Crystal record: ScTaCd2As2 (F222)

ScTaCd2As2 was modelled from ScTaGa2As2 (F222; itself made from TiSi2 by substitution) by replacing Ga by Cd.

PBEsol: plane-wave DFT (GPAW), gave the structure
PET-OMAD-S: machine-learned potential, relaxed for itself

Computing times, on virtual CPUs of a shared server
Method | k-points | One run
PBEsol (GPAW) | 9×9×9 | 2.1 min on 6 CPUs
r2SCAN (VASP) | 9×9×9 | not given
PET-OMAD-S | n/a | under 1 s on 1 CPU
One run is the wall time to compute the 6-atom cell from scratch, at fixed geometry with those k-points, plus any analysis of its bands, orbitals and charges, which differs between methods.

A machine-learned potential finds that this structure, once disturbed, distorts and gains at least 160 meV per atom. The density of states is a broadened average over interpolated bands, and can be 20% or more from the value at the Fermi level itself.

Formation energy (eV/atom): PBEsol gives −0.130, PET-OMAD-S gives −0.141
Volume per atom (Å³): PBEsol gives 18.41, PET-OMAD-S gives 18.44
Bulk modulus (GPa): PET-OMAD-S gives 108
Density of states at E_F (states/eV per atom): PBEsol gives 0.76

It has no band gap in PBEsol, and the states at the Fermi level are mainly Ta d and Sc d.

At 0 K, PET-OMAD-S finds no imaginary vibration in a supercell of 48 atoms.

The crystal is orthorhombic (F222). Its primitive cell in fractional coordinates:
a, b, c = 6.471, 5.356, 5.209 Å; α, β, γ = 75.53°, 53.26°, 51.21°
Sc 0.5 0.5 0.5
Cd 0.0854 0.4146 0.0854
Cd 0.4146 0.0854 0.4146
As 0.8272 0.1728 0.8272
As 0.1728 0.8272 0.1728
Ta 0.75 0.75 0.75